Relaxed structures: LaCoNi

One point defect at a time was put into LaCoNi: Co-on-Ni antisite; Co-on-La antisite; H interstitial. The perfect cell has 24 atoms. Its lattice was held, and the atoms relaxed.

A neutral Co-on-Ni antisite in LaCoNi (P-6m2), 24-atom cell, spin-polarized, relaxed in PBEsol:
{"group": "P-6m2", "cell": {"a": 7.906, "c": 8.019}, "sites": [["Co", "1a", 0, 0, 0], ["Co", "1c", "1/3", "2/3", 0], ["Co", "1d", "1/3", "2/3", 0.5], ["Co", "3j", 0.3243, 0.1621, 0], ["Co", "3k", 0.3337, 0.1668, 0.5], ["La", "2i", "2/3", "1/3", 0.2523], ["La", "6n", 0.1672, 0.3345, 0.252], ["Ni", "1b", 0, 0, 0.5], ["Ni", "3j", 0.501, 0.002, 0], ["Ni", "3k", 0.5001, 0.0003, 0.5]]}

A neutral Co-on-La antisite in LaCoNi (P-6m2), 24-atom cell, spin-polarized, relaxed in PBEsol:
24
Lattice="7.9056 0 0 -3.9528 6.8465 0 0 0 8.0194" pbc="T T T"
Co -0.018 0.704 0.015
La 2.016 3.472 0.015
La 5.861 3.474 0.015
La -0.014 6.839 0.015
Co -0.014 2.221 1.795
Ni 1.936 1.088 1.892
Ni 5.94 1.09 1.892
Co 3.937 2.255 2.049
Ni -0.012 4.516 2.035
Ni 3.939 4.569 2.016
Co -1.992 5.678 1.981
Co 1.966 5.68 1.979
La 1.998 3.391 4.025
La 5.88 3.392 4.025
La -0.015 6.816 4.025
La 3.938 6.839 4.025
Co 3.937 2.255 6
Ni -0.012 4.516 6.014
Ni 3.939 4.569 6.033
Co -1.992 5.678 6.068
Co 1.966 5.68 6.07
Ni 1.936 1.088 6.157
Ni 5.94 1.09 6.157
Co -0.014 2.221 6.254

A neutral H interstitial in LaCoNi (P-6m2), 24-atom cell, relaxed in PBEsol:
{"group": "P-6m2", "cell": {"a": 7.906, "c": 8.019}, "sites": [["Co", "2g", 0, 0, 0.2782], ["Co", "6n", 0.0006, 0.5003, 0.2461], ["H", "1b", 0, 0, 0.5], ["La", "1c", "1/3", "2/3", 0], ["La", "1d", "1/3", "2/3", 0.5], ["La", "3j", 0.3315, 0.1658, 0], ["La", "3k", 0.3458, 0.1729, 0.5], ["Ni", "2i", "2/3", "1/3", 0.2437], ["Ni", "6n", 0.1668, 0.3336, 0.251]]}
